Relaxed structures: Ba2GaTaO6

One point defect at a time was put into Ba2GaTaO6: O vacancy (next to 1 Ga and 1 Ta); H interstitial. The perfect cell has 30 atoms. Its lattice was held, and the atoms relaxed.

A neutral O vacancy (next to 1 Ga and 1 Ta) in Ba2GaTaO6 (P4/mmm), 30-atom cell, relaxed in PBEsol:
{"group": "Cmm2", "cell": {"a": 5.669, "b": 17.006, "c": 8.151}, "sites": [["Ba", "2b", 0, 0.5, 0.2709], ["Ba", "2b", 0, 0.5, 0.7143], ["Ba", "4e", 0, 0.1657, 0.7217], ["Ba", "4e", 0, 0.1692, 0.2738], ["Ga", "2a", 0, 0, 0.4445], ["Ga", "4e", 0, 0.3335, 0.4967], ["O", "2a", 0, 0, 0.7672], ["O", "4c", 0.25, 0.25, 0.0005], ["O", "4c", 0.25, 0.25, 0.5049], ["O", "4e", 0, 0.3304, 0.2435], ["O", "4e", 0, 0.3367, 0.766], ["O", "8f", 0.2465, 0.0822, 0.0155], ["O", "8f", 0.2473, 0.4154, 0.4973], ["Ta", "2a", 0, 0, 0.991], ["Ta", "4e", 0, 0.3332, 0.0031]]}

A neutral H interstitial in Ba2GaTaO6 (P4/mmm), 30-atom cell, relaxed in PBEsol:
31
Lattice="-4.0083 0 4.0083 0 -8.1513 0 8.0167 0 4.0083" pbc="T T T"
O 1.963 -6.172 1.814
O 1.963 -1.979 1.814
O -0.017 0 1.785
Ta 1.983 0 1.784
Ga 2.008 -4.076 1.922
O -0.186 -4.076 2.012
H -1.252 -4.076 3.539
O 6.032 -4.076 3.698
Ba 0.05 -6.094 3.827
Ba 3.988 -5.991 3.777
O 1.999 -4.076 3.817
Ba 3.988 -2.161 3.777
Ba 0.05 -2.057 3.827
O -2.012 0 3.799
O 1.985 0 3.8
O 6.004 0 3.796
O -2.15 -4.076 3.954
Ga 5.931 -4.076 5.578
O -0.035 -4.076 5.746
O 1.993 -6.178 5.788
O 5.972 -6.174 5.79
Ga 1.972 -4.076 5.765
O 4.028 -4.076 5.772
O 1.993 -1.973 5.788
O 5.972 -1.977 5.79
O -0.015 0 5.809
Ta 2.005 0 5.815
O 3.99 0 5.813
Ta 5.997 0 5.801
Ba 3.978 -5.998 7.787
Ba 3.978 -2.153 7.787
